Computed properties of Mn2Co3Pt (Cmmm)

Mn2Co3Pt was built from Fe2Co3Pt (Cmmm; itself made from CoFe by substitution) by replacing Fe by Mn.

We optimised the atoms and lattice with plane-wave PBEsol in VASP, keeping the symmetry. We then ran all-electron LDA (FLEUR) on the result. For comparison we relaxed it with the machine-learned potential SevenNet-0.

Computing times, on virtual CPUs of a shared server
Method | k-points | One run
PBEsol (VASP) | 10×10×13 | not given
LDA (FLEUR) | 10×10×13 | 19 min on 8 CPUs
SevenNet-0 | n/a | under 1 s on 1 CPU
One run is the wall time to compute the 6-atom cell from scratch, at fixed geometry with those k-points, plus any analysis of its bands, orbitals and charges, which differs between methods.

The density of states is a broadened average over interpolated bands, and can be 20% or more from the value at the Fermi level itself. The formation energy's elemental references include antiferromagnetic fcc Mn. The spins were started parallel, and another order may lie lower.

The crystal is orthorhombic (Cmmm). Its primitive cell in POSCAR format:
Mn2Co3Pt
1.0
0 -6.0738 -2.0394
0 6.0738 -2.0394
2.8479 0 0
Mn Co Pt
2 3 1
Direct
0.8349 0.1651 0
0.1651 0.8349 0
0.3251 0.6749 0.5
0.6749 0.3251 0.5
0 0 0.5
0.5 0.5 0

Formation energy (eV/atom): PBEsol gives 0.059, SevenNet-0 gives −0.007
Spin moment per atom (μB): PBEsol gives 1.69, LDA gives 1.51
Volume per atom (Å³): PBEsol gives 11.76, SevenNet-0 gives 12.14
Density of states at E_F (states/eV per atom): PBEsol gives 1.42, LDA gives 1.51

It has no band gap in PBEsol, and the states at the Fermi level are mainly Co d and Mn d.

At 0 K, SevenNet-0 finds it unstable against strain. In PBEsol it is unstable against its elements.